Relaxed structures: BeCdGe2As4

In BeCdGe2As4, every Be atom was replaced by Mn, Fe or Cu. Each began in the structure of BeCdGe2As4, and the atoms and the lattice relaxed within its symmetry.

MnCdGe2As4 (I-4), spin-polarized, relaxed in PBEsol (GPAW):
{"group": "I-4", "cell": {"a": 5.845, "c": 11.199}, "sites": [["As", "8g", 0.2372, 0.7386, 0.3806], ["Cd", "2d", 0, 0.5, 0.75], ["Ge", "2b", 0, 0, 0.5], ["Ge", "2c", 0, 0.5, 0.25], ["Mn", "2a", 0, 0, 0]]}

FeCdGe2As4 (I-4), spin-polarized, relaxed in PBEsol (GPAW):
{"group": "I-4", "cell": {"a": 5.729, "c": 11.265}, "sites": [["As", "8g", 0.2269, 0.2487, 0.1151], ["Cd", "2d", 0, 0.5, 0.75], ["Fe", "2a", 0, 0, 0], ["Ge", "2b", 0, 0, 0.5], ["Ge", "2c", 0, 0.5, 0.25]]}

CuCdGe2As4 (I-4), relaxed in PBEsol (GPAW):
{"group": "I-4", "cell": {"a": 5.728, "c": 11.231}, "sites": [["As", "8g", 0.2309, 0.2522, 0.1163], ["Cd", "2d", 0, 0.5, 0.75], ["Cu", "2a", 0, 0, 0], ["Ge", "2b", 0, 0, 0.5], ["Ge", "2c", 0, 0.5, 0.25]]}
